Relaxed structures: Al2S3

One point defect at a time was put into Al2S3: S vacancy; Al interstitial; F interstitial. The perfect cell has 30 atoms. Its lattice was held, and the atoms relaxed.

A neutral S vacancy in Al2S3 (R-3c), 30-atom cell, relaxed in PBEsol (Quantum ESPRESSO):
{"group": "C2", "cell": {"a": 10.431, "b": 6.022, "c": 16.301, "beta": 90.0}, "sites": [["Al", "4c", 0.003, 0.6676, 0.5993], ["Al", "4c", 0.0094, 0.6543, 0.8951], ["Al", "4c", 0.1241, 0.1527, 0.0499], ["Al", "4c", 0.1635, 0.1666, 0.2608], ["Al", "4c", 0.1674, 0.1669, 0.5689], ["Al", "4c", 0.1742, 0.1613, 0.7658], ["S", "2b", 0, 0.362, 0.5], ["S", "4c", 0.0048, 0.313, 0.1661], ["S", "4c", 0.0162, 0.014, 0.6676], ["S", "4c", 0.1513, 0.5358, 0.001], ["S", "4c", 0.1531, 0.8202, 0.4998], ["S", "4c", 0.158, 0.8662, 0.1607], ["S", "4c", 0.1708, 0.4729, 0.6689], ["S", "4c", 0.1761, 0.512, 0.3322], ["S", "4c", 0.1895, 0.8294, 0.8393]]}

A neutral Al interstitial in Al2S3 (R-3c), 30-atom cell, spin-polarized, relaxed in PBEsol (Quantum ESPRESSO):
{"group": "P-3", "cell": {"a": 6.022, "c": 16.301}, "sites": [["Al", "1b", 0, 0, 0.5], ["Al", "2c", 0, 0, 0.143], ["Al", "2c", 0, 0, 0.3251], ["Al", "2d", "1/3", "2/3", 0.1765], ["Al", "2d", "1/3", "2/3", 0.4853], ["Al", "2d", "1/3", "2/3", 0.6875], ["Al", "2d", "1/3", "2/3", 0.9835], ["S", "6g", 0.0084, 0.6898, 0.7595], ["S", "6g", 0.0233, 0.3409, 0.5855], ["S", "6g", 0.0288, 0.6679, 0.0802]]}

A neutral F interstitial in Al2S3 (R-3c), 30-atom cell, relaxed in PBEsol (Quantum ESPRESSO):
{"group": "P-3", "cell": {"a": 6.022, "c": 16.301}, "sites": [["Al", "2c", 0, 0, 0.154], ["Al", "2c", 0, 0, 0.3856], ["Al", "2d", "1/3", "2/3", 0.1813], ["Al", "2d", "1/3", "2/3", 0.4901], ["Al", "2d", "1/3", "2/3", 0.695], ["Al", "2d", "1/3", "2/3", 0.9849], ["F", "1b", 0, 0, 0.5], ["S", "6g", 0.0073, 0.3052, 0.2495], ["S", "6g", 0.0217, 0.3866, 0.5902], ["S", "6g", 0.0255, 0.6676, 0.0825]]}
